Relaxed structures: RhCo3Ag3Cu

Biaxial strain was applied to RhCo3Ag3Cu in the (110) plane. Positive strain is tensile. The atoms and the rest of the lattice relaxed, so that the only stress is the imposed one.

RhCo3Ag3Cu (P-4m2), -0.75% biaxial strain in the (110) plane, spin-polarized, relaxed in PBEsol (VASP):
{"group": "C222", "cell": {"a": 5.376, "b": 5.456, "c": 7.21}, "sites": [["Ag", "2c", 0, 0.5, 0.5], ["Ag", "4k", 0.25, 0.25, 0.7661], ["Co", "2b", 0, 0.5, 0], ["Co", "4k", 0.25, 0.25, 0.2307], ["Cu", "2a", 0, 0, 0], ["Rh", "2d", 0, 0, 0.5]]}

RhCo3Ag3Cu (P-4m2), -1.5% biaxial strain in the (110) plane, spin-polarized, relaxed in PBEsol (VASP):
{"group": "C222", "cell": {"a": 5.335, "b": 5.503, "c": 7.155}, "sites": [["Ag", "2c", 0, 0.5, 0.5], ["Ag", "4k", 0.25, 0.25, 0.7663], ["Co", "2b", 0, 0.5, 0], ["Co", "4k", 0.25, 0.25, 0.2305], ["Cu", "2a", 0, 0, 0], ["Rh", "2d", 0, 0, 0.5]]}

RhCo3Ag3Cu (P-4m2), -2.25% biaxial strain in the (110) plane, spin-polarized, relaxed in PBEsol (VASP):
{"group": "C222", "cell": {"a": 5.295, "b": 5.556, "c": 7.101}, "sites": [["Ag", "2c", 0, 0.5, 0.5], ["Ag", "4k", 0.25, 0.25, 0.7665], ["Co", "2b", 0, 0.5, 0], ["Co", "4k", 0.25, 0.25, 0.2301], ["Cu", "2a", 0, 0, 0], ["Rh", "2d", 0, 0, 0.5]]}

RhCo3Ag3Cu (P-4m2), -2.25% biaxial strain in the (110) plane, other dimensions held, spin-polarized, relaxed in PBEsol (VASP):
{"group": "C222", "cell": {"a": 5.295, "b": 5.417, "c": 7.101}, "sites": [["Ag", "2c", 0, 0.5, 0.5], ["Ag", "4k", 0.25, 0.25, 0.7664], ["Co", "2b", 0, 0.5, 0], ["Co", "4k", 0.25, 0.25, 0.2306], ["Cu", "2a", 0, 0, 0], ["Rh", "2d", 0, 0, 0.5]]}
